Relaxed structures: SnSi4C5

In SnSi4C5, a fraction x of the Si atoms was replaced by Ge. Every composition used one cell of 20 atoms with 8 of these sites, and the atoms and the lattice relaxed.

SnSi3GeC5 (C2221), relaxed in PBE (GPAW):
{"group": "C222_1", "cell": {"a": 4.561, "b": 22.948, "c": 4.561}, "sites": [["C", "4a", 0.2475, 0.5, 0], ["C", "8c", 0.2396, 0.1891, 0.4893], ["C", "8c", 0.2416, 0.0926, 0.0079], ["Ge", "4b", 0, 0.3582, 0.25], ["Si", "4b", 0, 0.0463, 0.75], ["Si", "4b", 0, 0.1416, 0.25], ["Si", "4b", 0, 0.4534, 0.75], ["Sn", "4b", 0, 0.25, 0.75]]}

Sn2Si3Ge5C10 (C2), relaxed in PBE (GPAW):
{"group": "C2", "cell": {"a": 4.633, "b": 23.285, "c": 4.633, "beta": 90.01}, "sites": [["C", "4c", 0.2413, 0.6574, 0.2587], ["C", "4c", 0.2417, 0.7521, 0.7417], ["C", "4c", 0.2486, 0.0587, 0.2484], ["C", "4c", 0.2486, 0.3413, 0.7517], ["C", "4c", 0.2499, 0.4404, 0.251], ["Ge", "2a", 0, 0.2044, 0], ["Ge", "2a", 0, 0.3919, 0], ["Ge", "2a", 0, 0.6075, 0], ["Ge", "2b", 0, 0.1074, 0.5], ["Ge", "2b", 0, 0.8914, 0.5], ["Si", "2a", 0, 0.7969, 0], ["Si", "2b", 0, 0.2969, 0.5], ["Si", "2b", 0, 0.7045, 0.5], ["Sn", "2a", 0, 0.9993, 0], ["Sn", "2b", 0, 0.4999, 0.5]]}

SnGe4C5 (F222), relaxed in r2SCAN (VASP):
{"group": "F222", "cell": {"a": 4.659, "b": 4.66, "c": 23.428}, "sites": [["C", "4a", 0, 0, 0], ["C", "8g", 0, 0, 0.1919], ["C", "8g", 0, 0, 0.4037], ["Ge", "8h", 0.25, 0.25, 0.1445], ["Ge", "8h", 0.25, 0.25, 0.5481], ["Sn", "4d", 0.25, 0.25, 0.75]]}

SnGe4C5 (started in F222), relaxed in PBE (GPAW):
{"group": "I-4m2", "cell": {"a": 3.326, "c": 23.632}, "sites": [["C", "2a", 0, 0, 0], ["C", "4e", 0, 0, 0.1924], ["C", "4e", 0, 0, 0.4035], ["Ge", "4f", 0, 0.5, 0.1448], ["Ge", "4f", 0, 0.5, 0.5483], ["Sn", "2d", 0, 0.5, 0.75]]}
